Relaxed structures: NbW2Mo5

One point defect at a time was put into NbW2Mo5: Mo-on-Nb antisite; W-on-Nb antisite; Mo vacancy (next to 8 Mo). The perfect cell has 32 atoms. Its lattice was held, and the atoms relaxed.

A neutral Mo-on-Nb antisite in NbW2Mo5 (I4/mmm), 32-atom cell, relaxed in r2SCAN:
{"group": "I4/mmm", "cell": {"a": 8.971, "c": 12.682}, "sites": [["Mo", "2a", 0, 0, 0], ["Mo", "4c", 0, 0.5, 0], ["Mo", "4e", 0, 0, 0.2494], ["Mo", "16n", 0, 0.2482, 0.1242], ["Mo", "16n", 0, 0.2507, 0.3747], ["Nb", "2b", 0, 0, 0.5], ["Nb", "4d", 0, 0.5, 0.25], ["W", "8f", 0.25, 0.25, 0.25], ["W", "8h", 0.2495, 0.2495, 0]]}

A neutral Mo-on-Nb antisite in NbW2Mo5 (I4/mmm), 32-atom cell, relaxed in PBEsol:
{"group": "I4/mmm", "cell": {"a": 8.912, "c": 12.598}, "sites": [["Mo", "2a", 0, 0, 0], ["Mo", "4c", 0, 0.5, 0], ["Mo", "4e", 0, 0, 0.2494], ["Mo", "16n", 0, 0.2484, 0.1243], ["Mo", "16n", 0, 0.2506, 0.3747], ["Nb", "2b", 0, 0, 0.5], ["Nb", "4d", 0, 0.5, 0.25], ["W", "8f", 0.25, 0.25, 0.25], ["W", "8h", 0.2495, 0.2495, 0]]}

A neutral W-on-Nb antisite in NbW2Mo5 (I4/mmm), 32-atom cell, relaxed in r2SCAN:
{"group": "I4/mmm", "cell": {"a": 8.971, "c": 12.682}, "sites": [["Mo", "4c", 0, 0.5, 0], ["Mo", "4e", 0, 0, 0.2493], ["Mo", "16n", 0, 0.2484, 0.1243], ["Mo", "16n", 0, 0.2506, 0.3748], ["Nb", "2b", 0, 0, 0.5], ["Nb", "4d", 0, 0.5, 0.25], ["W", "2a", 0, 0, 0], ["W", "8f", 0.25, 0.25, 0.25], ["W", "8h", 0.2494, 0.2494, 0]]}

A neutral W-on-Nb antisite in NbW2Mo5 (I4/mmm), 32-atom cell, relaxed in PBEsol:
{"group": "I4/mmm", "cell": {"a": 8.912, "c": 12.598}, "sites": [["Mo", "4c", 0, 0.5, 0], ["Mo", "4e", 0, 0, 0.2494], ["Mo", "16n", 0, 0.2487, 0.1244], ["Mo", "16n", 0, 0.2505, 0.3748], ["Nb", "2b", 0, 0, 0.5], ["Nb", "4d", 0, 0.5, 0.25], ["W", "2a", 0, 0, 0], ["W", "8f", 0.25, 0.25, 0.25], ["W", "8h", 0.2494, 0.2494, 0]]}

A neutral Mo vacancy (next to 8 Mo) in NbW2Mo5 (I4/mmm), 32-atom cell, relaxed in r2SCAN:
{"group": "I4/mmm", "cell": {"a": 8.971, "c": 12.682}, "sites": [["Mo", "2a", 0, 0, 0], ["Mo", "4d", 0, 0.5, 0.25], ["Mo", "16n", 0, 0.2492, 0.1251], ["Mo", "16n", 0, 0.2498, 0.376], ["Nb", "4c", 0, 0.5, 0], ["Nb", "4e", 0, 0, 0.2525], ["W", "8f", 0.25, 0.25, 0.25], ["W", "8h", 0.2478, 0.2478, 0.5]]}

A neutral Mo vacancy (next to 8 Mo) in NbW2Mo5 (I4/mmm), 32-atom cell, relaxed in PBEsol:
{"group": "I4/mmm", "cell": {"a": 8.912, "c": 12.598}, "sites": [["Mo", "2a", 0, 0, 0], ["Mo", "4d", 0, 0.5, 0.25], ["Mo", "16n", 0, 0.2491, 0.1251], ["Mo", "16n", 0, 0.2496, 0.3761], ["Nb", "4c", 0, 0.5, 0], ["Nb", "4e", 0, 0, 0.2525], ["W", "8f", 0.25, 0.25, 0.25], ["W", "8h", 0.2479, 0.2479, 0.5]]}
